Relaxed structures: Cu2CdSnS4

In Cu2CdSnS4, one Cd atom in 4 was replaced by Hg or Bi. All runs used one cell of 32 atoms, in which the atoms and the lattice relaxed.

Hg substituting for Cd in Cu2CdSnS4 (I-42m), 1 in 4, relaxed in r2SCAN:
{"group": "I-4m2", "cell": {"a": 7.899, "c": 21.775}, "sites": [["Cd", "2b", 0, 0, 0.5], ["Cd", "2c", 0, 0.5, 0.25], ["Cd", "2d", 0, 0.5, 0.75], ["Cu", "16j", 0.2494, 0.2498, 0.3748], ["Hg", "2a", 0, 0, 0], ["S", "8i", 0, 0.2411, 0.3195], ["S", "8i", 0, 0.2419, 0.82], ["S", "8i", 0, 0.2585, 0.5698], ["S", "8i", 0, 0.26, 0.0708], ["Sn", "4e", 0, 0, 0.2496], ["Sn", "4f", 0, 0.5, 0.0001]]}

Hg substituting for Cd in Cu2CdSnS4 (I-42m), 1 in 4, relaxed in PBEsol:
{"group": "I-4m2", "cell": {"a": 7.828, "c": 21.654}, "sites": [["Cd", "2b", 0, 0, 0.5], ["Cd", "2c", 0, 0.5, 0.25], ["Cd", "2d", 0, 0.5, 0.75], ["Cu", "16j", 0.2495, 0.2497, 0.3748], ["Hg", "2a", 0, 0, 0], ["S", "8i", 0, 0.2434, 0.3205], ["S", "8i", 0, 0.2442, 0.8209], ["S", "8i", 0, 0.2563, 0.5707], ["S", "8i", 0, 0.2576, 0.0717], ["Sn", "4e", 0, 0, 0.2496], ["Sn", "4f", 0, 0.5, 0.0002]]}

Bi substituting for Cd in Cu2CdSnS4 (I-42m), 1 in 4, relaxed in r2SCAN:
{"group": "I-4m2", "cell": {"a": 7.99, "c": 21.813}, "sites": [["Bi", "2a", 0, 0, 0], ["Cd", "2b", 0, 0, 0.5], ["Cd", "2c", 0, 0.5, 0.25], ["Cd", "2d", 0, 0.5, 0.75], ["Cu", "16j", 0.2461, 0.2491, 0.6268], ["S", "8i", 0, 0.241, 0.3183], ["S", "8i", 0, 0.2432, 0.8197], ["S", "8i", 0, 0.2529, 0.5711], ["S", "8i", 0, 0.269, 0.0762], ["Sn", "4e", 0, 0, 0.249], ["Sn", "4f", 0, 0.5, 0.5017]]}

Bi substituting for Cd in Cu2CdSnS4 (I-42m), 1 in 4, relaxed in PBEsol:
{"group": "I-4m2", "cell": {"a": 7.903, "c": 21.746}, "sites": [["Bi", "2a", 0, 0, 0], ["Cd", "2b", 0, 0, 0.5], ["Cd", "2c", 0, 0.5, 0.25], ["Cd", "2d", 0, 0.5, 0.75], ["Cu", "16j", 0.2459, 0.2492, 0.6268], ["S", "8i", 0, 0.2435, 0.3194], ["S", "8i", 0, 0.2457, 0.8207], ["S", "8i", 0, 0.2511, 0.5718], ["S", "8i", 0, 0.2689, 0.0773], ["Sn", "4e", 0, 0, 0.2491], ["Sn", "4f", 0, 0.5, 0.5017]]}
